Tetragonal NiZnGa from first principles

The starting structure is a calculated one from the Alexandria database (agm002114642).

Method
We optimised the atoms and lattice with plane-wave r2SCAN in our DFT code, keeping the symmetry. For comparison we relaxed it with PBEsol (our DFT code), the machine-learned potential MACE-MPA-0 and the hybrid HSE06 (our DFT code).

Computing times, on virtual CPUs of a shared AMD EPYC server
Method | k-points | One run
r2SCAN (our DFT code) | 9×9×7 | 38 s on 1 CPU
r2SCAN (GPAW) | 9×9×7 | not given
PBEsol (our DFT code) | 9×9×7 | 25 s on 1 CPU
MS-PBEl (VASP) | 9×9×7 | not given
LAK (VASP) | 9×9×7 | not given
HSE06 (our DFT code) | 9×9×7 | 46 s on 6 CPUs
MACE-MPA-0 | n/a | under 1 s on 1 CPU
One run is the wall time to compute the 6-atom cell from scratch, at fixed geometry with those k-points, plus any analysis of its bands, orbitals and charges, which differs between methods.

The properties listed below are for a state with no moment on Ni. HSE06 tends to make a metal's bands too wide and its moments too large, so a GGA is often nearer to measurement. The density of states is a broadened average over interpolated bands, and can be 20% or more from the value at the Fermi level itself.

Structure
The crystal is tetragonal (P42/mmc). Its primitive cell in POSCAR format:
NiZnGa
1.0
4.1348 0 0
0 4.1348 0
0 0 5.1699
Ni Zn Ga
2 2 2
Direct
0 0 0.25
0 0 0.75
0 0.5 0
0.5 0 0.5
0 0.5 0.5
0.5 0 0

Stability
At 0 K, PBEsol finds no imaginary vibration at the zone centre.

Properties
Formation energy (eV/atom): r2SCAN gives −0.285, PBEsol gives −0.286, MACE-MPA-0 gives −0.282, HSE06 gives −0.304
Bulk modulus (GPa): PBEsol gives 120, MACE-MPA-0 gives 98, HSE06 gives 112
Density of states within 0.4 eV of E_F (states/eV per atom): r2SCAN gives 0.36, PBEsol gives 0.38, HSE06 gives 0.29
Shear modulus (GPa): PBEsol gives 56, MACE-MPA-0 gives 46, HSE06 gives 57